Crystal record: La2Fe2Zn3Sn (Cmcm)

The starting structure is that of La2Zn5Sn (Cmcm), with the Zn on one of its sites replaced by Fe.

VASP relaxed the atoms and the lattice in PBE, with PBE PAW potentials (Fe_pv, Zn, Sn_d, La), a 520 eV cutoff, Gaussian smearing of 0.1 eV and 6×6×3 k-points along the computed cell's own vectors. The spins are collinear and spin–orbit coupling is left out, so no moment has an orbital part. An atom's moment is the part within a sphere round it, so the atoms' moments needn't add up to the cell's. In a test, such moments on V to Ni lay typically 0.2 to 0.4 μB from measured ordered moments. In a test, a search of spin orders like the one below ended with antiparallel spins for three in four known antiferromagnets, and with parallel ones for seven in eight ferromagnets.

Computing times, on virtual CPUs of a shared Intel Xeon server
Method | k-points | Work | Runs | Total CPU time
PBE (VASP) | 6×6×3 | 1 cell of 16 atoms, relaxed | 9 | 16 h
A total includes any relaxation, mostly from another method's geometry, and further runs for band edges, spin states, other properties or references, whose cells and meshes can differ.

The PBE formation energy is against the pure elements, each relaxed by the same method, and has no fitted corrections. In a test on known compounds, such values lay typically 0.05 eV per atom from measured enthalpies, and over 0.18 in one case of ten. It doesn't show whether the crystal is stable against other compounds.

The crystal is orthorhombic (Cmcm). Its 16-atom cell in POSCAR format:
La2Fe2Zn3Sn
1.0
2.2662 -8.2517 0
2.2662 8.2517 0
0 0 9.0534
Fe Zn Sn La
4 6 2 4
Direct
0.6653 0.3347 0.9816
0.3347 0.6653 0.0184
0.6653 0.3347 0.5184
0.3347 0.6653 0.4816
0.818 0.182 0.8966
0.182 0.818 0.1034
0.818 0.182 0.6034
0.182 0.818 0.3966
0.3962 0.6038 0.75
0.6038 0.3962 0.25
0.563 0.437 0.75
0.437 0.563 0.25
0.2078 0.7922 0.75
0.7922 0.2078 0.25
0 0 0
0 0 0.5

Spin moments in μB, in the same order of atoms:
PBE: 2.45 −2.45 −2.45 2.45 0.03 −0.03 −0.03 0.03 0.00 0.00 0.00 0.00 0.00 0.00 0.00 0.00

Net spin moment of the 16-atom cell: PBE gives 0.00 μB
Formation energy: PBE gives −0.178 eV/atom
Volume: PBE gives 21.16 Å³ per atom

In PBE the state given has antiparallel spins that cancel, and no gap or one of under 0.1 eV. Its spins started with sizes of 3 μB on Fe. The crystal was first relaxed from a start with parallel spins, and two other patterns of signs were then tried at that geometry. The lower lay 25 meV per atom of Fe below the first state, so it was relaxed in its turn and is the one given. The first had parallel spins, with a net moment of 8.07 μB for this cell. An order that wasn't tried may lie lower. The relaxation kept the symmetry of the atoms and their starting spins. Any distortions of under 0.02 Å were then averaged out.